Relaxed structures: Pb2HfRuO6

Films of Pb2HfRuO6 with (100) faces were cut to different thicknesses. Each has the bulk's composition, and bare surfaces. The in-plane lattice was held at the bulk's, and all atoms relaxed.

The (100) surface of Pb2HfRuO6 (I4/m), 5.6 Å film, spin-polarized, relaxed in r2SCAN:
20
Lattice="5.6725 0 0 0 8.1341 0 0 0 18.2932" pbc="T T F"
O 2.034 0 6.694
O 4.069 4.067 6.693
Pb 0.72 1.905 7.218
Pb 0.72 6.229 7.218
O 5.232 0 8.12
Ru 3.103 4.067 8.086
Hf 3.146 0 8.288
O 2.871 2.083 8.316
O 2.871 6.051 8.316
O 1.082 4.067 8.56
O 1.754 0 9.733
O 5.638 1.984 9.977
Hf 5.363 4.067 10.005
O 5.638 6.15 9.977
Ru 5.406 0 10.207
O 3.276 4.067 10.174
Pb 2.116 2.162 11.075
Pb 2.116 5.972 11.075
O 4.44 0 11.6
O 0.802 4.067 11.599

The (100) surface of Pb2HfRuO6 (I4/m), 5.6 Å film, spin-polarized, relaxed in PBEsol:
20
Lattice="5.6496 0 0 0 8.0845 0 0 0 18.2932" pbc="T T F"
O 2.026 0 6.689
O 4.099 4.042 6.721
Pb 0.713 1.908 7.244
Pb 0.713 6.177 7.244
O 5.209 0 8.137
Ru 3.109 4.042 8.098
Hf 3.124 0 8.295
O 2.869 2.073 8.335
O 2.869 6.012 8.335
O 1.105 4.042 8.562
O 1.72 0 9.731
O 5.605 1.97 9.958
Hf 5.351 4.042 9.998
O 5.605 6.115 9.958
Ru 5.365 0 10.195
O 3.266 4.042 10.156
Pb 2.111 2.134 11.049
Pb 2.111 5.95 11.049
O 4.375 0 11.572
O 0.799 4.042 11.605

The (100) surface of Pb2HfRuO6 (I4/m), 8.5 Å film, spin-polarized, relaxed in r2SCAN:
30
Lattice="5.6725 0 0 0 8.1341 0 0 0 21.1179" pbc="T T F"
O 4.245 4.067 6.46
O 0.996 0 6.809
Pb 5.577 1.987 7.668
Ru 2.989 4.067 7.712
Pb 5.577 6.147 7.668
O 3.039 1.994 7.752
O 3.039 6.14 7.752
Hf 2.642 0 7.851
O 4.676 0 8.857
O 1.291 4.067 8.906
O 4.011 4.067 9.338
O 1.731 0 9.558
Ru 0 0 10.559
O 0 2.009 10.559
Pb 2.836 2.13 10.559
Hf 0 4.067 10.559
Pb 2.836 6.004 10.559
O 0 6.125 10.559
O 3.942 0 11.56
O 1.661 4.067 11.78
O 4.382 4.067 12.212
O 0.996 0 12.26
Hf 3.03 0 13.267
O 2.634 1.994 13.365
Ru 2.683 4.067 13.406
O 2.634 6.14 13.365
Pb 0.095 1.987 13.45
Pb 0.095 6.147 13.45
O 4.676 0 14.309
O 1.427 4.067 14.658

The (100) surface of Pb2HfRuO6 (I4/m), 8.5 Å film, spin-polarized, relaxed in PBEsol:
30
Lattice="5.6496 0 0 0 8.0845 0 0 0 21.1179" pbc="T T F"
O 4.256 4.042 6.517
O 0.982 0 6.802
Pb 5.556 1.967 7.677
Ru 2.964 4.042 7.746
Pb 5.556 6.118 7.677
O 2.972 2.006 7.77
O 2.972 6.079 7.77
Hf 2.636 0 7.86
O 4.61 0 8.848
O 1.27 4.042 8.902
O 3.975 4.042 9.359
O 1.708 0 9.566
Ru 0 0 10.559
O 0 1.976 10.559
Pb 2.825 2.089 10.559
Hf 0 4.042 10.559
Pb 2.825 5.996 10.559
O 0 6.109 10.559
O 3.941 0 11.552
O 1.674 4.042 11.759
O 4.379 4.042 12.216
O 1.039 0 12.27
Hf 3.014 0 13.258
O 2.678 2.006 13.348
O 2.678 6.079 13.348
Pb 0.093 1.967 13.441
Ru 2.686 4.042 13.372
Pb 0.093 6.118 13.441
O 4.667 0 14.315
O 1.394 4.042 14.601

The (100) surface of Pb2HfRuO6 (I4/m), 11.3 Å film, spin-polarized, relaxed in PBEsol:
40
Lattice="5.6496 0 0 0 8.0845 0 0 0 23.9426" pbc="T T F"
O 4.309 4.042 6.562
O 0.955 0 6.791
Pb 5.537 1.968 7.68
Pb 5.537 6.117 7.68
O 2.964 2.01 7.766
Ru 2.975 4.042 7.759
O 2.964 6.075 7.766
Hf 2.608 0 7.852
O 1.233 4.042 8.823
O 4.529 0 8.914
O 3.939 4.042 9.4
O 1.66 0 9.539
Hf 0.084 4.042 10.519
Ru 5.619 0 10.581
Pb 2.892 2.03 10.593
O 5.632 1.978 10.55
Pb 2.892 6.055 10.593
O 5.632 6.107 10.55
O 4.025 0 11.747
O 1.706 4.042 11.744
O 1.119 0 12.199
O 4.449 4.042 12.196
Pb 5.582 2.013 13.35
Pb 5.582 6.072 13.35
Hf 2.741 0 13.424
O 2.843 2.064 13.393
Ru 2.855 4.042 13.362
O 2.843 6.02 13.393
O 1.165 4.042 14.403
O 4.536 0 14.543
O 3.946 4.042 15.028
O 1.592 0 15.119
Hf 0.216 4.042 16.091
Ru 5.499 0 16.184
O 5.511 2.032 16.177
O 5.511 6.052 16.177
Pb 2.938 2.074 16.262
Pb 2.938 6.01 16.262
O 1.87 4.042 17.152
O 4.165 0 17.38

The (100) surface of Pb2HfRuO6 (I4/m), 11.3 Å film, spin-polarized, relaxed in r2SCAN (second run):
40
Lattice="5.6727 0 0 0 8.1327 0 0 0 23.9426" pbc="T T F"
O 4.326 4.066 6.514
O 0.992 0 6.781
O 3.053 1.997 7.746
Pb 5.58 1.994 7.654
Ru 3.019 4.066 7.727
O 3.053 6.136 7.746
Pb 5.58 6.138 7.654
Hf 2.635 0 7.826
O 1.263 4.066 8.818
O 4.627 0 8.902
O 4.001 4.066 9.377
O 1.715 0 9.524
O 5.646 2.011 10.534
Hf 0.103 4.066 10.506
O 5.646 6.121 10.534
Ru 5.662 0 10.558
Pb 2.951 2.043 10.594
Pb 2.951 6.09 10.594
O 4.025 0 11.734
O 1.729 4.066 11.761
O 1.107 0 12.181
O 4.484 4.066 12.208
Pb 5.558 2.023 13.349
Pb 5.558 6.109 13.349
Hf 2.733 0 13.437
O 2.863 2.055 13.408
Ru 2.847 4.066 13.385
O 2.863 6.078 13.408
O 1.122 4.066 14.419
O 4.508 0 14.566
O 3.882 4.066 15.04
O 1.573 0 15.125
Hf 0.201 4.066 16.116
Ru 5.49 0 16.215
O 5.456 2.07 16.197
O 5.456 6.063 16.197
Pb 2.929 2.072 16.288
Pb 2.929 6.061 16.288
O 1.844 4.066 17.162
O 4.183 0 17.429
